Relaxed structures: TaNiGe

Films of TaNiGe with (100) faces were cut to different thicknesses. Each has the bulk's composition, and bare surfaces. The in-plane lattice was held at the bulk's, and all atoms relaxed.

The (100) surface of TaNiGe (Pnma), 6.2 Å film, relaxed in r2SCAN:
12
Lattice="3.7475 0 0 0 7.1482 0 0 0 18.7853" pbc="T T F"
Ge 0.937 0.754 6.427
Ni 2.811 6.712 7.049
Ta 2.811 2.295 7.685
Ta 0.937 4.872 7.922
Ni 0.937 0.508 8.831
Ge 2.811 6.303 9.284
Ge 0.937 2.729 9.501
Ni 2.811 4.082 9.954
Ta 2.811 1.298 10.863
Ta 0.937 5.87 11.101
Ni 0.937 3.138 11.736
Ge 2.811 4.328 12.359

The (100) surface of TaNiGe (Pnma), 6.2 Å film, relaxed in PBEsol:
12
Lattice="3.7487 0 0 0 7.116 0 0 0 18.7853" pbc="T T F"
Ge 0.937 0.762 6.43
Ni 2.812 6.678 7.045
Ta 2.812 2.275 7.708
Ta 0.937 4.856 7.939
Ni 0.937 0.501 8.83
Ge 2.812 6.277 9.28
Ge 0.937 2.719 9.506
Ni 2.812 4.059 9.955
Ta 2.812 1.298 10.847
Ta 0.937 5.833 11.077
Ni 0.937 3.12 11.741
Ge 2.812 4.32 12.355

The (100) surface of TaNiGe (Pnma), 6.2 Å film, relaxed in r2SCAN+rVV10:
12
Lattice="3.7416 0 0 0 7.1233 0 0 0 18.7853" pbc="T T F"
Ge 0.935 0.751 6.429
Ni 2.806 6.684 7.053
Ta 2.806 2.29 7.687
Ta 0.935 4.857 7.921
Ni 0.935 0.505 8.83
Ge 2.806 6.283 9.285
Ge 0.935 2.721 9.501
Ni 2.806 4.067 9.955
Ta 2.806 1.295 10.864
Ta 0.935 5.851 11.098
Ni 0.935 3.123 11.733
Ge 2.806 4.313 12.357

The (100) surface of TaNiGe (Pnma), 9.3 Å film, relaxed in r2SCAN:
18
Lattice="3.7475 0 0 0 7.1482 0 0 0 21.8942" pbc="T T F"
Ge 0.937 0.85 6.404
Ni 2.811 6.812 6.986
Ta 2.811 2.374 7.716
Ta 0.937 4.818 7.908
Ni 0.937 0.521 8.8
Ge 2.811 6.286 9.199
Ge 0.937 2.751 9.58
Ni 2.811 4.093 9.961
Ta 2.811 1.246 10.829
Ta 0.937 5.902 11.065
Ni 0.937 3.055 11.933
Ge 2.811 4.397 12.314
Ge 0.937 0.862 12.696
Ni 2.811 6.628 13.094
Ta 2.811 2.33 13.986
Ta 0.937 4.774 14.178
Ni 0.937 0.336 14.908
Ge 2.811 6.299 15.49

The (100) surface of TaNiGe (Pnma), 9.3 Å film, relaxed in PBEsol:
18
Lattice="3.7487 0 0 0 7.116 0 0 0 21.8942" pbc="T T F"
Ge 0.937 0.841 6.427
Ni 2.812 6.76 7.006
Ta 2.812 2.347 7.733
Ta 0.937 4.806 7.929
Ni 0.937 0.51 8.82
Ge 2.812 6.257 9.221
Ge 0.937 2.738 9.577
Ni 2.812 4.064 9.973
Ta 2.812 1.251 10.827
Ta 0.937 5.865 11.067
Ni 0.937 3.052 11.921
Ge 2.812 4.378 12.318
Ge 0.937 0.859 12.673
Ni 2.812 6.606 13.074
Ta 2.812 2.31 13.965
Ta 0.937 4.769 14.161
Ni 0.937 0.356 14.888
Ge 2.812 6.275 15.468

The (100) surface of TaNiGe (Pnma), 9.3 Å film, relaxed in r2SCAN+rVV10:
18
Lattice="3.7416 0 0 0 7.1233 0 0 0 21.8942" pbc="T T F"
Ge 0.935 0.84 6.411
Ni 2.806 6.778 6.997
Ta 2.806 2.361 7.725
Ta 0.935 4.807 7.91
Ni 0.935 0.519 8.806
Ge 2.806 6.267 9.208
Ge 0.935 2.745 9.583
Ni 2.806 4.079 9.962
Ta 2.806 1.248 10.83
Ta 0.935 5.876 11.065
Ni 0.935 3.044 11.932
Ge 2.806 4.378 12.311
Ge 0.935 0.856 12.686
Ni 2.806 6.605 13.089
Ta 2.806 2.316 13.984
Ta 0.935 4.762 14.17
Ni 0.935 0.345 14.897
Ge 2.806 6.283 15.483

The (100) surface of TaNiGe (Pnma), 12.4 Å film, relaxed in r2SCAN:
24
Lattice="3.7475 0 0 0 7.1482 0 0 0 25.003" pbc="T T F"
Ge 0.937 0.798 6.42
Ni 2.811 6.731 6.94
Ta 2.811 2.34 7.699
Ta 0.937 4.81 7.895
Ni 0.937 0.522 8.827
Ge 2.811 6.288 9.172
Ge 0.937 2.751 9.569
Ni 2.811 4.079 9.944
Ta 2.811 1.248 10.825
Ta 0.937 5.881 11.032
Ni 0.937 3.052 11.939
Ge 2.811 4.39 12.3
Ge 0.937 0.816 12.703
Ni 2.811 6.626 13.064
Ta 2.811 2.307 13.971
Ta 0.937 4.822 14.178
Ni 0.937 0.505 15.059
Ge 2.811 6.325 15.434
Ge 0.937 2.714 15.831
Ni 2.811 4.096 16.176
Ta 2.811 1.236 17.108
Ta 0.937 5.914 17.304
Ni 0.937 3.157 18.063
Ge 2.811 4.372 18.583

The (100) surface of TaNiGe (Pnma), 12.4 Å film, relaxed in PBEsol:
24
Lattice="3.7487 0 0 0 7.116 0 0 0 25.003" pbc="T T F"
Ge 0.937 0.8 6.447
Ni 2.812 6.698 6.977
Ta 2.812 2.317 7.73
Ta 0.937 4.799 7.925
Ni 0.937 0.511 8.85
Ge 2.812 6.256 9.205
Ge 0.937 2.738 9.577
Ni 2.812 4.05 9.969
Ta 2.812 1.253 10.829
Ta 0.937 5.848 11.046
Ni 0.937 3.05 11.938
Ge 2.812 4.375 12.315
Ge 0.937 0.817 12.688
Ni 2.812 6.608 13.065
Ta 2.812 2.29 13.957
Ta 0.937 4.811 14.174
Ni 0.937 0.492 15.034
Ge 2.812 6.296 15.426
Ge 0.937 2.698 15.798
Ni 2.812 4.069 16.153
Ta 2.812 1.241 17.078
Ta 0.937 5.875 17.273
Ni 0.937 3.14 18.026
Ge 2.812 4.358 18.556

The (100) surface of TaNiGe (Pnma), 12.4 Å film, relaxed in r2SCAN+rVV10:
24
Lattice="3.7416 0 0 0 7.1233 0 0 0 25.003" pbc="T T F"
Ge 0.935 0.79 6.433
Ni 2.806 6.698 6.957
Ta 2.806 2.327 7.713
Ta 0.935 4.801 7.903
Ni 0.935 0.52 8.838
Ge 2.806 6.271 9.187
Ge 0.935 2.745 9.577
Ni 2.806 4.066 9.95
Ta 2.806 1.25 10.833
Ta 0.935 5.857 11.037
Ni 0.935 3.042 11.941
Ge 2.806 4.372 12.301
Ge 0.935 0.811 12.702
Ni 2.806 6.603 13.062
Ta 2.806 2.295 13.966
Ta 0.935 4.812 14.17
Ni 0.935 0.505 15.053
Ge 2.806 6.307 15.426
Ge 0.935 2.709 15.817
Ni 2.806 4.082 16.166
Ta 2.806 1.239 17.1
Ta 0.935 5.889 17.29
Ni 0.935 3.136 18.046
Ge 2.806 4.351 18.571
